Be2Zn3SSe4 (Cm)

The starting structure is that of ZnSe (F-43m), with 1/5 of the Se replaced by S and 2/5 of the Zn replaced by Be in one ordered arrangement.

The geometry is from HSE06 (420 eV cutoff) under symmetry constraints. Single-point runs followed with r2SCAN+SOC. Values from r2SCAN follow a separate relaxation.

Computing times, on virtual CPUs of a shared Intel Xeon server
Method | k-points | One run
HSE06 | 7×7×7 | 3.4 min on 8 CPUs
r2SCAN | 7×7×7 | 2.6 min on 4 CPUs
r2SCAN+SOC | 7×7×7 | 5.5 min on 4 CPUs
HISS | 4×4×4 | 4 min on 2 CPUs
One run is the wall time to compute the 10-atom cell from scratch, at fixed geometry with those k-points, plus any analysis of its bands, orbitals and charges, which differs between methods. Semilocal runs correct the energies, forces and stresses of HISS for a coarse k-mesh, and a single run's time leaves them out.

The formation energy's elemental references include the S8 molecule.

data_Be2Zn3SSe4
_symmetry_space_group_name_H-M 'Cm'
_symmetry_Int_Tables_number 8
_cell_length_a 12.734
_cell_length_b 3.816
_cell_length_c 9.379
_cell_angle_alpha 90
_cell_angle_beta 119.32
_cell_angle_gamma 90
loop_
_atom_site_label
_atom_site_fract_x
_atom_site_fract_y
_atom_site_fract_z
Be1 0.1922 0 0.7799
Be2 0.6063 0 0.423
S1 0.6107 0 0.6518
Zn1 0.9976 0 0.0105
Zn2 0.4093 0 0.6015
Zn3 0.7994 0 0.1905
Se1 0.3854 0 0.8461
Se2 0.7898 0 0.4446
Se3 0.0162 0 0.2834
Se4 0.1931 0 0.0187

Property | Method and value
Band gap (eV) | HSE06 gives 3.24, r2SCAN gives 2.80, r2SCAN+SOC gives 2.67
Formation energy (eV/atom) | HSE06 gives −0.897, r2SCAN gives −0.897
Volume per atom (Å³) | HSE06 gives 19.87, r2SCAN gives 19.72
Harmonic-mean electron mass (m_e) | r2SCAN gives 0.192

In HSE06 the gap is direct.

At 0 K, PBEsol in a DFT program finds no imaginary vibration at the zone centre.